Relaxed structures: YAuAgAl

Films of YAuAgAl with (110) faces were cut to different thicknesses. Each has the bulk's composition, and bare surfaces. The in-plane lattice was held at the bulk's, and all atoms relaxed.

YAuAgAl (F-43m), relaxed in PBEsol (VASP):
{"group": "F-43m", "cell": {"a": 6.728}, "sites": [["Ag", "4c", 0.25, 0.25, 0.25], ["Al", "4b", 0, 0, 0.5], ["Au", "4d", 0.25, 0.25, 0.75], ["Y", "4a", 0, 0, 0]]}

The (110) surface of YAuAgAl (F-43m), 4.8 Å film, relaxed in r2SCAN (VASP):
8
Lattice="6.7849 0 0 0 4.7977 0 0 0 15.38" pbc="T T F"
Y 3.246 2.399 6.273
Ag 5.376 0 6.414
Au 1.492 0 6.728
Al 0.063 2.399 6.948
Al 3.456 0 8.432
Au 4.884 2.399 8.652
Ag 1.984 2.399 8.966
Y 6.638 0 9.107

The (110) surface of YAuAgAl (F-43m), 4.8 Å film, relaxed in PBEsol (VASP):
8
Lattice="6.7276 0 0 0 4.7571 0 0 0 15.38" pbc="T T F"
Y 3.233 2.379 6.279
Ag 5.322 0 6.446
Au 1.479 0 6.721
Al 0.057 2.379 6.93
Al 3.421 0 8.45
Au 4.843 2.379 8.659
Ag 1.959 2.379 8.934
Y 6.596 0 9.101

The (110) surface of YAuAgAl (F-43m), 7.1 Å film, relaxed in r2SCAN (VASP):
12
Lattice="6.7849 0 0 0 4.7977 0 0 0 17.76" pbc="T T F"
Ag 5.629 0 6.002
Y 3.411 2.399 6.385
Au 1.676 0 6.734
Al 6.72 2.399 6.697
Al 3.229 0 8.88
Y 6.424 0 8.88
Ag 1.646 2.399 8.88
Au 4.718 2.399 8.88
Au 1.676 0 11.026
Al 6.72 2.399 11.063
Y 3.411 2.399 11.375
Ag 5.629 0 11.758

The (110) surface of YAuAgAl (F-43m), 7.1 Å film, relaxed in PBEsol (VASP):
12
Lattice="6.7276 0 0 0 4.7571 0 0 0 17.76" pbc="T T F"
Ag 5.486 0 6.1
Y 3.391 2.379 6.399
Au 1.633 0 6.734
Al 6.697 2.379 6.726
Al 3.225 0 8.88
Y 6.407 0 8.88
Ag 1.696 2.379 8.88
Au 4.714 2.379 8.88
Au 1.633 0 11.026
Al 6.697 2.379 11.034
Y 3.391 2.379 11.361
Ag 5.486 0 11.66

The (110) surface of YAuAgAl (F-43m), 9.5 Å film, relaxed in r2SCAN (VASP):
16
Lattice="6.7849 0 0 0 4.7977 0 0 0 20.14" pbc="T T F"
Ag 5.925 0 5.664
Al 0.199 2.399 6.428
Y 3.695 2.399 6.557
Au 1.878 0 6.705
Y 6.242 0 8.525
Ag 1.5 2.399 8.84
Al 3.092 0 9.02
Au 4.61 2.399 9.284
Au 1.217 0 10.856
Al 6.484 2.399 11.12
Ag 4.892 0 11.299
Y 2.849 2.399 11.615
Au 5.27 2.399 13.435
Y 0.302 0 13.583
Al 3.592 0 13.712
Ag 2.533 2.399 14.476

The (110) surface of YAuAgAl (F-43m), 9.5 Å film, relaxed in PBEsol (VASP):
16
Lattice="6.7276 0 0 0 4.7571 0 0 0 20.14" pbc="T T F"
Ag 5.812 0 5.722
Al 0.213 2.379 6.462
Y 3.671 2.379 6.586
Au 1.832 0 6.716
Y 6.203 0 8.538
Ag 1.515 2.379 8.857
Al 3.083 0 9.021
Au 4.581 2.379 9.284
Au 1.217 0 10.856
Al 6.446 2.379 11.119
Ag 4.879 0 11.283
Y 2.839 2.379 11.602
Au 5.196 2.379 13.424
Y 0.307 0 13.554
Al 3.577 0 13.678
Ag 2.449 2.379 14.418
